Computed properties of Pt4AlTlP3I3 (P3m1)

This crystal was modelled from Pt4Tl2P3I3 (P3m1; itself made from Pt2TlTe3 by substitution) by replacing 50% of the Tl by Al in an ordered pattern.

PBEsol: plane-wave DFT (VASP), gave the structure
PET-OMAD-S: machine-learned potential, relaxed for itself

Computing times, on virtual CPUs of a shared server
Method | k-points | One run
PBEsol (VASP) | 5×5×6 | 2.4 min on 2 CPUs
r2SCAN (VASP) | 5×5×6 | 5.3 min on 2 CPUs
PET-OMAD-S | n/a | under 1 s on 1 CPU
One run is the wall time to compute the 12-atom cell from scratch, at fixed geometry with those k-points, plus any analysis of its bands, orbitals and charges, which differs between methods.

The density of states is a broadened average over interpolated bands, and can be 20% or more from the value at the Fermi level itself. The formation energy's elemental references include the I2 molecule and orthorhombic P.

data_Pt4AlTlP3I3
_symmetry_space_group_name_H-M 'P3m1'
_symmetry_Int_Tables_number 156
_cell_length_a 7.33
_cell_length_b 7.33
_cell_length_c 5.529
_cell_angle_alpha 90
_cell_angle_beta 90
_cell_angle_gamma 120
loop_
_atom_site_label
_atom_site_fract_x
_atom_site_fract_y
_atom_site_fract_z
P1 0.5068 0.0136 0.7452
I1 0.1666 0.3333 0.2747
Pt1 0.3333 0.6667 0.9144
Pt2 0.3579 0.1789 0.9625
Al1 0 0 0.7665
Tl1 0.6667 0.3333 0.3719

Property | PBEsol | PET-OMAD-S
Formation energy (eV/atom) | −0.288 | −0.295
Volume per atom (Å³) | 21.44 | 21.22
Bulk modulus (GPa) | n/a | 60
Density of states within 0.4 eV of E_F (states/eV per atom) | 0.44 | n/a

It has no band gap in PBEsol.

At 0 K, PET-OMAD-S finds no imaginary vibration in a supercell of 24 atoms.